Relaxed structures: RbICl

In RbICl, one Rb atom in 10 was replaced by Na, K or Ca. All runs used one cell of 30 atoms, in which the atoms and the lattice relaxed.

RbICl (P-1), relaxed in PBEsol:
{"group": "P-1", "cell": {"a": 4.578, "b": 4.601, "c": 11.596, "alpha": 78.68, "beta": 86.4, "gamma": 89.97}, "sites": [["Cl", "2i", 0.2624, 0.3106, 0.8777], ["I", "2i", 0.4133, 0.4401, 0.619], ["Rb", "2i", 0.2234, 0.1682, 0.1649]]}

Na substituting for Rb in RbICl (P-1), 1 in 10, relaxed in PBEsol:
30
Lattice="-4.5529 -9.0328 -0.096 9.0789 -4.5207 -0.0333 -2.3316 -3.8579 11.2924" pbc="T T T"
Na 1.126 -12.389 1.227
Cl -0.958 -10.305 1.287
Cl 3.241 -10.337 1.262
Cl -1.143 -5.636 1.371
Cl 3.589 -5.39 1.379
Cl 7.706 -5.443 1.402
Rb -3.401 -7.996 1.826
Rb 5.601 -7.954 1.824
Rb 1.167 -7.928 1.845
Rb 1.109 -3.359 1.897
I 3.303 -10.753 4.182
I -1.074 -10.732 4.21
I 3.425 -6.046 4.222
I -1.167 -6.149 4.304
I 7.857 -6.103 4.282
I -5.71 -11.317 6.897
I -1.167 -11.29 6.919
I 3.342 -11.302 6.895
I 3.34 -6.764 6.89
I -1.193 -6.771 7.002
Rb 1.071 -14.005 9.271
Rb -3.474 -9.48 9.374
Rb 1.072 -9.47 9.376
Rb 5.597 -9.482 9.401
Rb 1.105 -4.952 9.398
Cl -5.728 -11.796 9.875
Cl -1.184 -11.753 9.899
Cl 3.327 -11.778 9.884
Cl 3.342 -7.256 9.893
Cl -1.207 -7.238 9.948

K substituting for Rb in RbICl (P-1), 1 in 10, relaxed in PBEsol:
30
Lattice="-4.5947 -9.1183 -0.0208 9.1682 -4.5668 0.0192 -2.3384 -3.9956 11.3203" pbc="T T T"
Cl -1.105 -10.268 1.378
Cl 3.386 -10.285 1.384
Cl -1.155 -5.67 1.395
Cl 3.483 -5.6 1.424
Cl 7.945 -5.62 1.434
K 1.131 -12.518 1.712
Rb -3.443 -8.008 1.857
Rb 1.154 -7.976 1.868
Rb 5.699 -8 1.88
Rb 1.125 -3.404 1.875
I -1.125 -10.822 4.296
I 3.377 -10.833 4.304
I -1.172 -6.223 4.325
I 3.431 -6.202 4.329
I 7.988 -6.219 4.348
I -5.762 -11.473 6.986
I -1.163 -11.475 6.987
I 3.386 -11.484 6.995
I -1.186 -6.899 7.01
I 3.402 -6.908 7.004
Rb 1.099 -14.252 9.439
Rb -3.485 -9.686 9.446
Rb 1.103 -9.684 9.467
Rb 5.678 -9.69 9.48
Rb 1.115 -5.123 9.456
Cl -5.776 -12.009 9.926
Cl -1.188 -11.994 9.935
Cl 3.388 -12.007 9.945
Cl -1.195 -7.434 9.943
Cl 3.394 -7.444 9.953

Ca substituting for Rb in RbICl (P-1), 1 in 10, spin-polarized, relaxed in PBEsol:
30
Lattice="-4.7205 -9.169 0.4165 8.9319 -4.3546 -0.6274 -3.2435 -4.1358 11.6017" pbc="T T T"
Cl 3.855 -5.038 0.91
Cl 7.666 -5.239 0.987
Cl 3.048 -10.403 1.268
Rb 5.36 -7.804 1.51
Ca 1.065 -12.385 1.569
Cl -0.926 -10.457 1.713
Cl -1.219 -5.664 1.656
Rb 1.208 -3.495 1.892
Rb 1.048 -7.946 2.039
Rb -3.398 -8.147 2.104
I 7.548 -6.098 3.927
I 3.194 -6.001 4.098
I 2.699 -11.033 4.19
I -1.638 -6.216 4.6
I -1.535 -10.81 4.748
I 2.126 -7.354 6.743
I 2.264 -11.669 6.846
I -2.129 -6.924 7.22
I -2.102 -11.449 7.368
I -6.512 -11.705 7.573
Rb 4.37 -9.539 9.066
Rb -0.235 -14.301 9.159
Rb 0.109 -9.429 9.37
Rb 0.17 -5.176 9.443
Cl 2.033 -11.993 9.783
Rb -4.55 -9.752 9.983
Cl -2.309 -7.423 10.19
Cl 2.472 -7.239 10.167
Cl -2.303 -12.011 10.253
Cl -6.859 -12.19 10.485
